Crystal record: Rb6AsSb (P-6m2)

The starting structure is that of Rb3As (P6_3/mmc), with half of the As replaced by Sb in one ordered arrangement.

Structure relaxed by PBEsol in the program Quantum ESPRESSO. Also run on that structure: r2SCAN (VASP). Relaxed separately: the machine-learned potential PET-OMat-S.

Computing times, on virtual CPUs of a shared server
Method | k-points | One run
PBEsol (Quantum ESPRESSO) | 7×7×3 | 2.2 min on 4 CPUs
r2SCAN (VASP) | 7×7×3 | not given
PET-OMat-S | n/a | under 1 s on 1 CPU
One run is the wall time to compute the 8-atom cell from scratch, at fixed geometry with those k-points, plus any analysis of its bands, orbitals and charges, which differs between methods.

The density of states is a broadened average over interpolated bands, and can be 20% or more from the value at the Fermi level itself.

{"space_group": "P-6m2 (No. 187)", "abc_angstrom": [6.158, 6.158, 10.874], "angles": [90, 90, 120], "sites": [["As", "1c", 0.3333, 0.6667, 0], ["Rb", "2h", 0.3333, 0.6667, 0.3253], ["Rb", "2i", 0.6667, 0.3333, 0.1645], ["Rb", "1b", 0, 0, 0.5], ["Rb", "1a", 0, 0, 0], ["Sb", "1f", 0.6667, 0.3333, 0.5]]}

At 0 K, PET-OMat-S finds no imaginary vibration in a supercell of 32 atoms.

Band gap (eV): PBEsol gives 0.00, r2SCAN gives 0.31
Formation energy (eV/atom): PBEsol gives −0.318, PET-OMat-S gives −0.305
Volume per atom (Å³): PBEsol gives 44.64, PET-OMat-S gives 48.16
Bulk modulus (GPa): PET-OMat-S gives 10
Density of states at E_F (states/eV per atom): PBEsol gives 0.04

It has no band gap in PBEsol, and the states at the Fermi level are mainly As p and Sb p.